Pb3CdSe2Te2 (R3m)

The starting structure is that of PbTe (Fm-3m), with 1/4 of the Pb replaced by Cd and 1/2 of the Te replaced by Se in one ordered arrangement.

Method
Quantum ESPRESSO relaxed the cell in PBEsol, with GBRV 1.5 ultrasoft PBEsol pseudopotentials, cutoffs of 45 Ry for the orbitals and 360 Ry for the density, and Gaussian smearing of 0.02 eV. A copy was also relaxed with the machine-learned potential PET-OMat-S.

Computing times, on virtual CPUs of a shared server
Method | k-points | One run
PBEsol (Quantum ESPRESSO) | 6×6×6 | 2.3 min on 8 CPUs
PET-OMat-S | n/a | under 1 s on 1 CPU
One run is the wall time to compute the 8-atom cell from scratch, at fixed geometry with those k-points, plus any analysis of its bands, orbitals and charges, which differs between methods.

Properties
Method | Formation energy (eV/atom) | Bulk modulus (GPa)
PBEsol | −0.419 | n/a
PET-OMat-S | −0.451 | 43

Stability
At 0 K, PET-OMat-S finds no imaginary vibration in a supercell of 32 atoms.

Structure
The crystal is trigonal (R3m). Its primitive cell in JSON:
{"lattice_angstrom": [[-4.3582, 0.0, 0.0], [2.1791, -3.7743, 0.0], [2.1791, 1.2581, 14.1417]], "species": ["Se", "Se", "Cd", "Te", "Te", "Pb", "Pb", "Pb"], "fractional": [[0.5107, 0.2554, 0.7661], [0.4968, 0.7484, 0.2452], [0.2451, 0.6226, 0.8677], [0.9894, 0.9947, 0.9841], [0.0031, 0.5015, 0.5046], [0.7615, 0.8808, 0.6423], [0.2442, 0.1221, 0.3663], [0.7492, 0.3746, 0.1238]]}

Cd has 3 Se at 2.90 and 3 Te at 3.01 Å.